Relaxed structures: CdTe

Films of CdTe with (10-10) faces were cut to different thicknesses. Each has the bulk's composition, and bare surfaces. The in-plane lattice was held at the bulk's, and all atoms relaxed.

The (10-10) surface of CdTe (P63mc), 4.0 Å film, relaxed in r2SCAN (VASP):
4
Lattice="4.6322 0 0 0 7.597 0 0 0 14.319" pbc="T T F"
Te 2.316 6.472 6.133
Cd 0 0.176 6.985
Cd 2.316 3.974 7.334
Te 0 2.673 8.186

The (10-10) surface of CdTe (P63mc), 7.9 Å film, relaxed in r2SCAN (VASP):
8
Lattice="4.6322 0 0 0 7.597 0 0 0 18.2758" pbc="T T F"
Te 2.316 6.671 6.181
Cd 2.316 4.144 7.199
Cd 0 7.364 7.636
Te 0 2.714 7.882
Te 0 6.512 10.394
Cd 0 3.565 10.64
Cd 2.316 0.345 11.077
Te 2.316 2.872 12.095

The (10-10) surface of CdTe (P63mc), 11.9 Å film, relaxed in r2SCAN (VASP):
12
Lattice="4.6322 0 0 0 7.597 0 0 0 22.2327" pbc="T T F"
Te 2.316 6.726 6.164
Cd 2.316 4.189 7.143
Cd 0 7.411 7.626
Te 0 2.753 7.82
Te 0 6.557 10.369
Cd 0 3.701 10.525
Cd 2.316 7.5 11.708
Te 2.316 2.758 11.863
Te 2.316 6.551 14.413
Cd 2.316 3.613 14.607
Cd 0 0.39 15.09
Te 0 2.928 16.068

The (10-10) surface of CdTe (P63mc), 15.8 Å film, relaxed in r2SCAN (VASP):
16
Lattice="4.6322 0 0 0 7.597 0 0 0 26.1896" pbc="T T F"
Te 2.316 6.756 6.143
Cd 2.316 4.213 7.105
Cd 0 7.43 7.61
Te 0 2.775 7.773
Te 0 6.583 10.354
Cd 0 3.732 10.472
Cd 2.316 7.52 11.701
Te 2.316 2.773 11.802
Te 2.316 6.572 14.388
Cd 2.316 3.722 14.488
Cd 0 7.53 15.717
Te 0 2.785 15.836
Te 0 6.574 18.416
Cd 0 3.632 18.579
Cd 2.316 0.415 19.085
Te 2.316 2.958 20.047

The (10-10) surface of CdTe (P63mc), 15.8 Å film, relaxed in PBEsol (GPAW):
16
Lattice="4.5689 0 0 0 7.4938 0 0 0 26.1896" pbc="T T F"
Te 2.284 6.667 6.236
Cd 2.284 4.151 7.194
Cd 0 7.323 7.697
Te 0 2.725 7.85
Te 0 6.497 10.398
Cd 0 3.686 10.506
Cd 2.284 7.426 11.723
Te 2.284 2.742 11.819
Te 2.284 6.488 14.371
Cd 2.284 3.679 14.466
Cd 0 7.433 15.684
Te 0 2.75 15.792
Te 0 6.471 18.339
Cd 0 3.576 18.492
Cd 2.284 0.405 18.996
Te 2.284 2.92 19.954
